Relaxed structures: VB2

In VB2, every V atom was replaced by Ti, Hf or Ta. Each began in the structure of VB2, and the atoms and the lattice relaxed within its symmetry.

VB2 (P6/mmm), relaxed in optB88-vdW (CP2K):
{"group": "P6/mmm", "cell": {"a": 2.99, "c": 3.055}, "sites": [["B", "2d", "1/3", "2/3", 0.5], ["V", "1a", 0, 0, 0]]}

TaB2 (P6/mmm), held on the lattice of VB2, relaxed in r2SCAN (VASP):
{"group": "P6/mmm", "cell": {"a": 2.987, "c": 3.017}, "sites": [["B", "2d", "1/3", "2/3", 0.5], ["Ta", "1a", 0, 0, 0]]}

TaB2 (P6/mmm), held on the lattice of VB2, relaxed in PBEsol (VASP):
{"group": "P6/mmm", "cell": {"a": 2.983, "c": 2.988}, "sites": [["B", "2d", "1/3", "2/3", 0.5], ["Ta", "1a", 0, 0, 0]]}

TaB2 (P6/mmm), held on the lattice of VB2, relaxed in optB88-vdW (CP2K):
{"group": "P6/mmm", "cell": {"a": 2.99, "c": 3.055}, "sites": [["B", "2d", "1/3", "2/3", 0.5], ["Ta", "1a", 0, 0, 0]]}
